Relaxed structures: Ba4CaAl5Sn

In Ba4CaAl5Sn, one Sn atom in 4 was replaced by Zn, Pb or Bi. All runs used one cell of 44 atoms, in which the atoms and the lattice relaxed.

Ba4CaAl5Sn (P-6m2), relaxed in r2SCAN+rVV10:
{"group": "P-6m2", "cell": {"a": 5.926, "c": 10.959}, "sites": [["Al", "2h", "1/3", "2/3", 0.3162], ["Al", "3k", 0.5085, 0.017, 0.5], ["Ba", "2g", 0, 0, 0.3256], ["Ba", "2i", "2/3", "1/3", 0.1946], ["Ca", "1c", "1/3", "2/3", 0], ["Sn", "1a", 0, 0, 0]]}

Ba4CaAl5Sn (P-6m2), relaxed in HSE06:
{"group": "P-6m2", "cell": {"a": 5.96, "c": 10.984}, "sites": [["Al", "2i", "2/3", "1/3", 0.317], ["Al", "3k", 0.3152, 0.1576, 0.5], ["Ba", "2g", 0, 0, 0.1948], ["Ba", "2h", "1/3", "2/3", 0.3274], ["Ca", "1e", "2/3", "1/3", 0], ["Sn", "1c", "1/3", "2/3", 0]]}

Ba4CaAl5Sn (P-6m2), relaxed in HISS:
{"group": "P-6m2", "cell": {"a": 5.953, "c": 10.989}, "sites": [["Al", "2i", "2/3", "1/3", 0.3181], ["Al", "3k", 0.3151, 0.1575, 0.5], ["Ba", "2g", 0, 0, 0.1952], ["Ba", "2h", "1/3", "2/3", 0.3269], ["Ca", "1e", "2/3", "1/3", 0], ["Sn", "1c", "1/3", "2/3", 0]]}

Zn substituting for Sn in Ba4CaAl5Sn (P-6m2), 1 in 4, relaxed in r2SCAN:
{"group": "P-6m2", "cell": {"a": 11.961, "c": 10.917}, "sites": [["Al", "2i", "2/3", "1/3", 0.317], ["Al", "3k", 0.2542, 0.5083, 0.5], ["Al", "3k", 0.4897, 0.2448, 0.5], ["Al", "6m", 0.2522, 0.0095, 0.5], ["Al", "6n", 0.1655, 0.331, 0.3162], ["Ba", "2g", 0, 0, 0.3139], ["Ba", "2h", "1/3", "2/3", 0.1959], ["Ba", "6n", 0.0001, 0.5, 0.326], ["Ba", "6n", 0.3421, 0.1711, 0.1952], ["Ca", "1e", "2/3", "1/3", 0], ["Ca", "3j", 0.1683, 0.3366, 0], ["Sn", "3j", 0.0009, 0.5005, 0], ["Zn", "1a", 0, 0, 0]]}

Zn substituting for Sn in Ba4CaAl5Sn (P-6m2), 1 in 4, relaxed in PBEsol:
{"group": "P-6m2", "cell": {"a": 11.792, "c": 10.734}, "sites": [["Al", "2i", "2/3", "1/3", 0.3112], ["Al", "3k", 0.2539, 0.5079, 0.5], ["Al", "3k", 0.4906, 0.2453, 0.5], ["Al", "6m", 0.2523, 0.0086, 0.5], ["Al", "6n", 0.1656, 0.3312, 0.3107], ["Ba", "2g", 0, 0, 0.3164], ["Ba", "2h", "1/3", "2/3", 0.1955], ["Ba", "6n", 0.0001, 0.5001, 0.3261], ["Ba", "6n", 0.341, 0.1705, 0.1963], ["Ca", "1e", "2/3", "1/3", 0], ["Ca", "3j", 0.1681, 0.3362, 0], ["Sn", "3j", 0.0013, 0.5006, 0], ["Zn", "1a", 0, 0, 0]]}

Zn substituting for Sn in Ba4CaAl5Sn (P-6m2), 1 in 4, relaxed in r2SCAN+rVV10:
{"group": "P-6m2", "cell": {"a": 11.896, "c": 10.869}, "sites": [["Al", "2i", "2/3", "1/3", 0.3158], ["Al", "3k", 0.254, 0.508, 0.5], ["Al", "3k", 0.49, 0.245, 0.5], ["Al", "6m", 0.2517, 0.009, 0.5], ["Al", "6n", 0.1656, 0.3312, 0.3148], ["Ba", "2g", 0, 0, 0.3129], ["Ba", "2h", "1/3", "2/3", 0.1956], ["Ba", "6n", 0.0001, 0.5, 0.3257], ["Ba", "6n", 0.342, 0.171, 0.195], ["Ca", "1e", "2/3", "1/3", 0], ["Ca", "3j", 0.1681, 0.3363, 0], ["Sn", "3j", 0.0008, 0.5004, 0], ["Zn", "1a", 0, 0, 0]]}

Zn substituting for Sn in Ba4CaAl5Sn (P-6m2), 1 in 4, relaxed in HSE06:
{"group": "P-6m2", "cell": {"a": 11.981, "c": 10.895}, "sites": [["Al", "2i", "2/3", "1/3", 0.3165], ["Al", "3k", 0.2543, 0.5087, 0.5], ["Al", "3k", 0.4895, 0.2447, 0.5], ["Al", "6m", 0.2533, 0.0102, 0.5], ["Al", "6n", 0.1653, 0.3305, 0.3161], ["Ba", "2g", 0, 0, 0.3175], ["Ba", "2h", "1/3", "2/3", 0.1961], ["Ba", "6n", 0.0001, 0.5001, 0.3272], ["Ba", "6n", 0.3428, 0.1714, 0.1957], ["Ca", "1e", "2/3", "1/3", 0], ["Ca", "3j", 0.1689, 0.3377, 0], ["Sn", "3j", 0.0014, 0.5007, 0], ["Zn", "1a", 0, 0, 0]]}

Pb substituting for Sn in Ba4CaAl5Sn (P-6m2), 1 in 4, relaxed in r2SCAN:
{"group": "P-6m2", "cell": {"a": 11.919, "c": 11.021}, "sites": [["Al", "2i", "2/3", "1/3", 0.3177], ["Al", "3k", 0.2544, 0.5088, 0.5], ["Al", "3k", 0.4912, 0.2456, 0.5], ["Al", "6m", 0.2545, 0.0088, 0.5], ["Al", "6n", 0.1666, 0.3333, 0.3175], ["Ba", "2g", 0, 0, 0.3271], ["Ba", "2h", "1/3", "2/3", 0.1957], ["Ba", "6n", 0.0001, 0.5001, 0.3262], ["Ba", "6n", 0.3345, 0.1673, 0.1951], ["Ca", "1e", "2/3", "1/3", 0], ["Ca", "3j", 0.1676, 0.3352, 0], ["Pb", "1a", 0, 0, 0], ["Sn", "3j", 0.5001, 0.0003, 0]]}

Pb substituting for Sn in Ba4CaAl5Sn (P-6m2), 1 in 4, relaxed in PBEsol:
{"group": "P-6m2", "cell": {"a": 11.763, "c": 10.809}, "sites": [["Al", "2i", "2/3", "1/3", 0.3119], ["Al", "3k", 0.2541, 0.5081, 0.5], ["Al", "3k", 0.4919, 0.2459, 0.5], ["Al", "6m", 0.2543, 0.0082, 0.5], ["Al", "6n", 0.1666, 0.3332, 0.3118], ["Ba", "2g", 0, 0, 0.3276], ["Ba", "2h", "1/3", "2/3", 0.196], ["Ba", "6n", 0.0002, 0.5001, 0.3265], ["Ba", "6n", 0.3347, 0.1673, 0.1955], ["Ca", "1e", "2/3", "1/3", 0], ["Ca", "3j", 0.1678, 0.3356, 0], ["Pb", "1a", 0, 0, 0], ["Sn", "3j", 0.5001, 0.0003, 0]]}

Pb substituting for Sn in Ba4CaAl5Sn (P-6m2), 1 in 4, relaxed in r2SCAN+rVV10:
{"group": "P-6m2", "cell": {"a": 11.858, "c": 10.965}, "sites": [["Al", "2i", "2/3", "1/3", 0.3163], ["Al", "3k", 0.2542, 0.5084, 0.5], ["Al", "3k", 0.4915, 0.2457, 0.5], ["Al", "6m", 0.2544, 0.0085, 0.5], ["Al", "6n", 0.1666, 0.3333, 0.3161], ["Ba", "2g", 0, 0, 0.3265], ["Ba", "2h", "1/3", "2/3", 0.1952], ["Ba", "6n", 0.0001, 0.5001, 0.3257], ["Ba", "6n", 0.3344, 0.1672, 0.1949], ["Ca", "1e", "2/3", "1/3", 0], ["Ca", "3j", 0.1675, 0.3349, 0], ["Pb", "1a", 0, 0, 0], ["Sn", "3j", 0.5001, 0.0003, 0]]}

Pb substituting for Sn in Ba4CaAl5Sn (P-6m2), 1 in 4, relaxed in HSE06:
{"group": "P-6m2", "cell": {"a": 11.928, "c": 10.993}, "sites": [["Al", "2i", "2/3", "1/3", 0.3172], ["Al", "3k", 0.2545, 0.509, 0.5], ["Al", "3k", 0.4909, 0.2455, 0.5], ["Al", "6m", 0.2547, 0.009, 0.5], ["Al", "6n", 0.1666, 0.3333, 0.317], ["Ba", "2g", 0, 0, 0.3285], ["Ba", "2h", "1/3", "2/3", 0.1955], ["Ba", "6n", 0.0001, 0.5001, 0.3276], ["Ba", "6n", 0.3345, 0.1672, 0.1951], ["Ca", "1e", "2/3", "1/3", 0], ["Ca", "3j", 0.1676, 0.3353, 0], ["Pb", "1a", 0, 0, 0], ["Sn", "3j", 0.5002, 0.0003, 0]]}

Bi substituting for Sn in Ba4CaAl5Sn (P-6m2), 1 in 4, relaxed in r2SCAN:
{"group": "P-6m2", "cell": {"a": 11.921, "c": 11.013}, "sites": [["Al", "2i", "2/3", "1/3", 0.3181], ["Al", "3k", 0.254, 0.508, 0.5], ["Al", "3k", 0.4903, 0.2451, 0.5], ["Al", "6m", 0.2538, 0.0085, 0.5], ["Al", "6n", 0.1663, 0.3327, 0.3165], ["Ba", "2g", 0, 0, 0.3254], ["Ba", "2h", "1/3", "2/3", 0.1977], ["Ba", "6n", 0.0004, 0.5002, 0.3259], ["Ba", "6n", 0.3376, 0.1688, 0.1977], ["Bi", "1a", 0, 0, 0], ["Ca", "1e", "2/3", "1/3", 0], ["Ca", "3j", 0.1701, 0.3401, 0], ["Sn", "3j", 0.5002, 0.0003, 0]]}

Bi substituting for Sn in Ba4CaAl5Sn (P-6m2), 1 in 4, relaxed in PBEsol:
{"group": "P-6m2", "cell": {"a": 11.762, "c": 10.81}, "sites": [["Al", "2i", "2/3", "1/3", 0.3122], ["Al", "3k", 0.2538, 0.5075, 0.5], ["Al", "3k", 0.4915, 0.2457, 0.5], ["Al", "6m", 0.2538, 0.008, 0.5], ["Al", "6n", 0.1664, 0.3329, 0.3112], ["Ba", "2g", 0, 0, 0.326], ["Ba", "2h", "1/3", "2/3", 0.1977], ["Ba", "6n", 0.0004, 0.5002, 0.326], ["Ba", "6n", 0.337, 0.1685, 0.1978], ["Bi", "1a", 0, 0, 0], ["Ca", "1e", "2/3", "1/3", 0], ["Ca", "3j", 0.1695, 0.339, 0], ["Sn", "3j", 0.5003, 0.0005, 0]]}

Bi substituting for Sn in Ba4CaAl5Sn (P-6m2), 1 in 4, relaxed in r2SCAN+rVV10:
{"group": "P-6m2", "cell": {"a": 11.858, "c": 10.964}, "sites": [["Al", "2i", "2/3", "1/3", 0.3167], ["Al", "3k", 0.2539, 0.5077, 0.5], ["Al", "3k", 0.4908, 0.2454, 0.5], ["Al", "6m", 0.2537, 0.0082, 0.5], ["Al", "6n", 0.1663, 0.3327, 0.3153], ["Ba", "2g", 0, 0, 0.325], ["Ba", "2h", "1/3", "2/3", 0.1973], ["Ba", "6n", 0.0004, 0.5002, 0.3254], ["Ba", "6n", 0.3374, 0.1687, 0.1977], ["Bi", "1a", 0, 0, 0], ["Ca", "1e", "2/3", "1/3", 0], ["Ca", "3j", 0.1697, 0.3394, 0], ["Sn", "3j", 0.5003, 0.0005, 0]]}

Bi substituting for Sn in Ba4CaAl5Sn (P-6m2), 1 in 4, relaxed in HSE06:
{"group": "P-6m2", "cell": {"a": 11.929, "c": 10.985}, "sites": [["Al", "2i", "2/3", "1/3", 0.3176], ["Al", "3k", 0.2542, 0.5084, 0.5], ["Al", "3k", 0.4901, 0.245, 0.5], ["Al", "6m", 0.254, 0.0089, 0.5], ["Al", "6n", 0.1663, 0.3326, 0.3162], ["Ba", "2g", 0, 0, 0.3265], ["Ba", "2h", "1/3", "2/3", 0.1974], ["Ba", "6n", 0.0004, 0.5002, 0.3272], ["Ba", "6n", 0.3375, 0.1687, 0.1979], ["Bi", "1a", 0, 0, 0], ["Ca", "1e", "2/3", "1/3", 0], ["Ca", "3j", 0.1698, 0.3396, 0], ["Sn", "3j", 0.5003, 0.0006, 0]]}

Bi substituting for Sn in Ba4CaAl5Sn (P-6m2), 1 in 4, relaxed in HISS:
{"group": "P-6m2", "cell": {"a": 11.916, "c": 10.986}, "sites": [["Al", "2i", "2/3", "1/3", 0.3187], ["Al", "3k", 0.2542, 0.5084, 0.5], ["Al", "3k", 0.4899, 0.245, 0.5], ["Al", "6m", 0.254, 0.009, 0.5], ["Al", "6n", 0.1663, 0.3325, 0.3172], ["Ba", "2g", 0, 0, 0.326], ["Ba", "2h", "1/3", "2/3", 0.1979], ["Ba", "6n", 0.0004, 0.5002, 0.3267], ["Ba", "6n", 0.3376, 0.1688, 0.1983], ["Bi", "1a", 0, 0, 0], ["Ca", "1e", "2/3", "1/3", 0], ["Ca", "3j", 0.1699, 0.3399, 0], ["Sn", "3j", 0.5003, 0.0006, 0]]}
